Relaxed structures: In2AlBP4

In In2AlBP4, one Al atom in 4 was replaced by Zn, Ga or Pb. All runs used one cell of 32 atoms, in which the atoms and the lattice relaxed.

In2AlBP4 (Amm2), relaxed in r2SCAN+SOC:
{"group": "Amm2", "cell": {"a": 3.835, "b": 7.67, "c": 11.145}, "sites": [["Al", "2b", 0.5, 0, 0.0003], ["B", "2b", 0.5, 0, 0.505], ["In", "4d", 0, 0.2482, 0.2493], ["P", "2a", 0, 0, 0.4032], ["P", "2a", 0, 0, 0.8866], ["P", "4e", 0.5, 0.2253, 0.6032]]}

Zn substituting for Al in In2AlBP4 (Amm2), 1 in 4, relaxed in r2SCAN:
{"group": "Imm2", "cell": {"a": 7.626, "b": 15.312, "c": 11.205}, "sites": [["Al", "2a", 0, 0, 0.9985], ["Al", "4d", 0, 0.2513, 0.0009], ["B", "2a", 0, 0, 0.4926], ["B", "2b", 0, 0.5, 0.4961], ["B", "4d", 0, 0.2494, 0.4961], ["In", "8e", 0.2487, 0.374, 0.2505], ["In", "8e", 0.2498, 0.1236, 0.2519], ["P", "4c", 0.2244, 0.5, 0.3962], ["P", "4c", 0.2247, 0, 0.3978], ["P", "4d", 0, 0.1251, 0.1116], ["P", "4d", 0, 0.1257, 0.5966], ["P", "4d", 0, 0.3754, 0.5975], ["P", "4d", 0, 0.3765, 0.1113], ["P", "8e", 0.2249, 0.2495, 0.3977], ["Zn", "2b", 0, 0.5, 0.9965]]}

Zn substituting for Al in In2AlBP4 (Amm2), 1 in 4, relaxed in PBEsol:
{"group": "Imm2", "cell": {"a": 7.6, "b": 15.201, "c": 11.14}, "sites": [["Al", "2a", 0, 0, 0.9974], ["Al", "4d", 0, 0.2516, 0.0001], ["B", "2a", 0, 0, 0.4938], ["B", "2b", 0, 0.5, 0.497], ["B", "4d", 0, 0.2496, 0.4969], ["In", "8e", 0.2494, 0.3739, 0.2504], ["In", "8e", 0.2495, 0.3765, 0.7518], ["P", "4c", 0.223, 0.5, 0.3967], ["P", "4c", 0.2245, 0, 0.3988], ["P", "4d", 0, 0.1251, 0.112], ["P", "4d", 0, 0.1254, 0.5953], ["P", "4d", 0, 0.3752, 0.5964], ["P", "4d", 0, 0.3773, 0.1114], ["P", "8e", 0.2236, 0.2494, 0.3983], ["Zn", "2b", 0, 0.5, 0.995]]}

Zn substituting for Al in In2AlBP4 (Amm2), 1 in 4, relaxed in r2SCAN+SOC:
{"group": "Imm2", "cell": {"a": 7.628, "b": 15.308, "c": 11.199}, "sites": [["Al", "2a", 0, 0, 0.9985], ["Al", "4d", 0, 0.2513, 0.001], ["B", "2a", 0, 0, 0.4924], ["B", "2b", 0, 0.5, 0.4961], ["B", "4d", 0, 0.2494, 0.496], ["In", "8e", 0.2487, 0.374, 0.2505], ["In", "8e", 0.2499, 0.1236, 0.2519], ["P", "4c", 0.2244, 0.5, 0.3962], ["P", "4c", 0.2247, 0, 0.3978], ["P", "4d", 0, 0.1251, 0.1117], ["P", "4d", 0, 0.1257, 0.5966], ["P", "4d", 0, 0.3754, 0.5976], ["P", "4d", 0, 0.3765, 0.1114], ["P", "8e", 0.2249, 0.2495, 0.3976], ["Zn", "2b", 0, 0.5, 0.9965]]}

Ga substituting for Al in In2AlBP4 (Amm2), 1 in 4, relaxed in r2SCAN:
{"group": "Imm2", "cell": {"a": 7.662, "b": 15.332, "c": 11.162}, "sites": [["Al", "2a", 0, 0, 0.0001], ["Al", "4d", 0, 0.2503, 0.9996], ["B", "2a", 0, 0, 0.4953], ["B", "2b", 0, 0.5, 0.495], ["B", "4d", 0, 0.2499, 0.495], ["Ga", "2b", 0, 0.5, 0], ["In", "8e", 0.248, 0.1249, 0.7508], ["In", "8e", 0.248, 0.3749, 0.7506], ["P", "4c", 0.2251, 0, 0.3961], ["P", "4c", 0.2254, 0.5, 0.3971], ["P", "4d", 0, 0.1248, 0.5967], ["P", "4d", 0, 0.1252, 0.1134], ["P", "4d", 0, 0.3749, 0.5967], ["P", "4d", 0, 0.3751, 0.1138], ["P", "8e", 0.2253, 0.25, 0.3969]]}

Ga substituting for Al in In2AlBP4 (Amm2), 1 in 4, relaxed in PBEsol:
{"group": "Imm2", "cell": {"a": 7.641, "b": 15.236, "c": 11.089}, "sites": [["Al", "2a", 0, 0, 0.9991], ["Al", "4d", 0, 0.2503, 0.9986], ["B", "2a", 0, 0, 0.4958], ["B", "2b", 0, 0.5, 0.4957], ["B", "4d", 0, 0.2499, 0.4957], ["Ga", "2b", 0, 0.5, 0.9995], ["In", "8e", 0.2472, 0.1249, 0.7507], ["In", "8e", 0.2473, 0.3749, 0.7505], ["P", "4c", 0.2242, 0.5, 0.3977], ["P", "4c", 0.2242, 0, 0.3967], ["P", "4d", 0, 0.1249, 0.5955], ["P", "4d", 0, 0.1253, 0.1138], ["P", "4d", 0, 0.3749, 0.5954], ["P", "4d", 0, 0.3751, 0.1143], ["P", "8e", 0.224, 0.25, 0.3974]]}

Ga substituting for Al in In2AlBP4 (Amm2), 1 in 4, relaxed in r2SCAN+SOC:
{"group": "Imm2", "cell": {"a": 7.661, "b": 15.329, "c": 11.158}, "sites": [["Al", "2b", 0, 0.5, 0], ["Al", "4d", 0, 0.2497, 0.0005], ["B", "2a", 0, 0, 0.5049], ["B", "2b", 0, 0.5, 0.5047], ["B", "4d", 0, 0.2501, 0.505], ["Ga", "2a", 0, 0, 0.0001], ["In", "8e", 0.2481, 0.3751, 0.2492], ["In", "8e", 0.2481, 0.1251, 0.2494], ["P", "4c", 0.2251, 0.5, 0.604], ["P", "4c", 0.2254, 0, 0.603], ["P", "4d", 0, 0.1249, 0.8862], ["P", "4d", 0, 0.1251, 0.4032], ["P", "4d", 0, 0.3748, 0.8866], ["P", "4d", 0, 0.3752, 0.4032], ["P", "8e", 0.2253, 0.25, 0.6032]]}

Pb substituting for Al in In2AlBP4 (Amm2), 1 in 4, relaxed in r2SCAN:
{"group": "Imm2", "cell": {"a": 7.818, "b": 15.449, "c": 11.132}, "sites": [["Al", "2a", 0, 0, 0.9978], ["Al", "4d", 0, 0.2521, 0.9981], ["B", "2a", 0, 0, 0.505], ["B", "2b", 0, 0.5, 0.4993], ["B", "4d", 0, 0.2476, 0.4985], ["In", "8e", 0.2456, 0.1281, 0.2468], ["In", "8e", 0.2475, 0.1252, 0.7548], ["P", "4c", 0.1839, 0, 0.3846], ["P", "4c", 0.2235, 0.5, 0.3999], ["P", "4d", 0, 0.1251, 0.6018], ["P", "4d", 0, 0.1264, 0.107], ["P", "4d", 0, 0.3714, 0.1211], ["P", "4d", 0, 0.3758, 0.5999], ["P", "8e", 0.2239, 0.2484, 0.3996], ["Pb", "2b", 0, 0.5, 0.971]]}

Pb substituting for Al in In2AlBP4 (Amm2), 1 in 4, relaxed in PBEsol:
{"group": "Imm2", "cell": {"a": 7.793, "b": 15.315, "c": 11.058}, "sites": [["Al", "2b", 0, 0.5, 0.0034], ["Al", "4d", 0, 0.2471, 0.0032], ["B", "2a", 0, 0, 0.5003], ["B", "2b", 0, 0.5, 0.4915], ["B", "4d", 0, 0.2522, 0.5006], ["In", "8e", 0.2456, 0.3714, 0.7532], ["In", "8e", 0.2482, 0.3749, 0.245], ["P", "4c", 0.1794, 0.5, 0.616], ["P", "4c", 0.2219, 0, 0.5989], ["P", "4d", 0, 0.1246, 0.4008], ["P", "4d", 0, 0.1269, 0.8798], ["P", "4d", 0, 0.3732, 0.8931], ["P", "4d", 0, 0.375, 0.3977], ["P", "8e", 0.222, 0.2515, 0.5992], ["Pb", "2a", 0, 0, 0.0349]]}

Pb substituting for Al in In2AlBP4 (Amm2), 1 in 4, relaxed in r2SCAN+SOC:
{"group": "Imm2", "cell": {"a": 7.815, "b": 15.442, "c": 11.125}, "sites": [["Al", "2b", 0, 0.5, 0.0023], ["Al", "4d", 0, 0.248, 0.0021], ["B", "2a", 0, 0, 0.5008], ["B", "2b", 0, 0.5, 0.4952], ["B", "4d", 0, 0.2523, 0.5015], ["In", "8e", 0.2457, 0.372, 0.7531], ["In", "8e", 0.2475, 0.3748, 0.2453], ["P", "4c", 0.1849, 0.5, 0.615], ["P", "4c", 0.2236, 0, 0.6003], ["P", "4d", 0, 0.1242, 0.4001], ["P", "4d", 0, 0.1286, 0.879], ["P", "4d", 0, 0.3737, 0.8928], ["P", "4d", 0, 0.375, 0.3982], ["P", "8e", 0.2238, 0.2516, 0.6005], ["Pb", "2a", 0, 0, 0.028]]}
